Relaxed structures from a DFT study of InGaZnO4 (R3m) with Hf on 25% of the Ga sites (3.1×10²¹ cm⁻³); crystal with Ga and Zn in separate layers, periodic array of neutral dopants, at the undoped r2SCAN lattice

They can include metastable forms, forms that only their symmetry keeps from distorting, and reference structures, such as a clean host or a free molecule. Many lattices were held, and may come from another functional.

A doped cell (Ga3HfIn4Zn4O16), relaxed in r2SCAN on the undoped crystal's lattice:
{"group": "R3m", "cell": {"a": 6.621, "c": 25.765}, "sites": [["Ga", "9b", 0.0027, 0.5014, 0.0683], ["Hf", "3a", 0, 0, 0.0695], ["In", "3a", 0, 0, 0.2853], ["In", "9b", 0.0037, 0.5018, 0.2827], ["O", "3a", 0, 0, 0.1491], ["O", "3a", 0, 0, 0.4028], ["O", "3a", 0, 0, 0.575], ["O", "3a", 0, 0, 0.9909], ["O", "9b", 0.0083, 0.5042, 0.4026], ["O", "9b", 0.1672, 0.3343, 0.911], ["O", "9b", 0.1676, 0.3352, 0.478], ["O", "9b", 0.1679, 0.3358, 0.3264], ["Zn", "3a", 0, 0, 0.4993], ["Zn", "9b", 0.0078, 0.5039, 0.5028]]}
